Relaxed structures: Ru4GeSi3

One point defect at a time was put into Ru4GeSi3: Ge-on-Si antisite; Ge vacancy; Ru vacancy (next to 1 Ge, 6 Ru and 6 Si). The perfect cell has 32 atoms. Its lattice was held, and the atoms relaxed.

A neutral Ge-on-Si antisite in Ru4GeSi3 (R3), 32-atom cell, relaxed in LDA (VASP):
32
Lattice="0 7.6556 2.7391 6.6299 -3.8278 2.7391 6.6299 3.8278 -2.7391" pbc="T T T"
Ge 6.632 3.825 -1.414
Si 4.948 1.632 -0.464
Si 2.244 0.637 -0.443
Si 8.878 0.639 -0.446
Si 11.589 1.621 -0.443
Si 2.736 3.48 -0.449
Si 9.379 3.48 -0.448
Si 5.56 6.377 -0.448
Si 8.263 7.371 -0.446
Si 6.072 9.214 -0.437
Ru 4.953 3.869 0.345
Ru 4.174 -0.477 0.365
Ru 10.797 -0.494 0.363
Ru 0.799 2.362 0.371
Ru 7.449 2.374 0.368
Ru 11.6 3.847 0.369
Ru 7.476 5.255 0.378
Ru 4.119 8.113 0.36
Ru 8.289 9.606 0.379
Ge 6.639 -0.006 1.322
Ge 3.316 5.746 1.316
Ge 9.929 5.74 1.317
Ru 3.283 1.911 1.641
Ru 9.954 1.913 1.638
Ru 6.631 7.665 1.647
Ge 5.566 2.542 2.295
Si 8.286 3.533 2.298
Si 6.051 5.411 2.299
Ru 7.528 1.4 3.127
Ru 4.105 4.311 3.118
Ru 8.277 5.769 3.113
Ru 6.636 3.825 4.399

A neutral Ge vacancy in Ru4GeSi3 (R3), 32-atom cell, relaxed in LDA (VASP):
{"group": "R3", "cell": {"a": 13.26, "c": 8.217}, "sites": [["Ge", "9b", 0.1655, 0.8321, 0.1746], ["Ru", "3a", 0, 0, 0.1368], ["Ru", "9b", 0.0011, 0.4981, 0.1333], ["Ru", "9b", 0.0387, 0.7038, 0.9588], ["Ru", "9b", 0.0455, 0.2075, 0.9544], ["Ru", "9b", 0.1239, 0.0059, 0.6235], ["Ru", "9b", 0.1652, 0.4558, 0.954], ["Si", "9b", 0.0243, 0.3912, 0.3858], ["Si", "9b", 0.0261, 0.8908, 0.3852], ["Si", "9b", 0.0287, 0.8141, 0.7287], ["Si", "9b", 0.1888, 0.1365, 0.043]]}

A neutral Ru vacancy (next to 1 Ge, 6 Ru and 6 Si) in Ru4GeSi3 (R3), 32-atom cell, relaxed in LDA (VASP):
{"group": "R3", "cell": {"a": 13.26, "c": 8.217}, "sites": [["Ge", "3a", 0, 0, 0.8622], ["Ge", "9b", 0.0021, 0.4998, 0.8389], ["Ru", "9b", 0.0001, 0.4981, 0.1316], ["Ru", "9b", 0.0403, 0.7068, 0.9568], ["Ru", "9b", 0.0443, 0.2024, 0.9499], ["Ru", "9b", 0.1251, 0.0024, 0.6231], ["Ru", "9b", 0.1671, 0.4586, 0.956], ["Si", "9b", 0.0214, 0.389, 0.3871], ["Si", "9b", 0.0258, 0.8909, 0.3851], ["Si", "9b", 0.0295, 0.8082, 0.7197], ["Si", "9b", 0.1864, 0.1367, 0.0533]]}
